Relaxed structures: WMoN2

The Mo and W atoms of WMoN2 were arranged in different patterns on the sites that they share. All patterns used one cell of 16 atoms with 8 of these sites, and the atoms and the lattice relaxed.

WMoN2 (Pnnm), relaxed in LDA (VASP) (doubtful: the cells may differ in a second way, such as a distortion that only some of them made, so their differences needn't come from the stated change):
{"group": "Pnnm", "cell": {"a": 4.881, "b": 5.666, "c": 2.821}, "sites": [["Mo", "2b", 0, 0, 0.5], ["N", "4g", 0.1665, 0.7492, 0], ["W", "2d", 0, 0.5, 0.5]]}

WMoN2 (Pmma), relaxed in LDA (VASP) (doubtful: the cells may differ in a second way, such as a distortion that only some of them made, so their differences needn't come from the stated change):
{"group": "Pmma", "cell": {"a": 5.666, "b": 2.821, "c": 4.883}, "sites": [["Mo", "2d", 0, 0.5, 0.5], ["N", "2e", 0.25, 0, 0.67], ["N", "2f", 0.25, 0.5, 0.163], ["W", "2a", 0, 0, 0]]}

WMoN2 (P-3m1), relaxed in LDA (VASP) (doubtful: the cells may differ in a second way, such as a distortion that only some of them made, so their differences needn't come from the stated change):
{"group": "P-3m1", "cell": {"a": 2.82, "c": 5.668}, "sites": [["Mo", "1b", 0, 0, 0.5], ["N", "2d", "1/3", "2/3", 0.7509], ["W", "1a", 0, 0, 0]]}
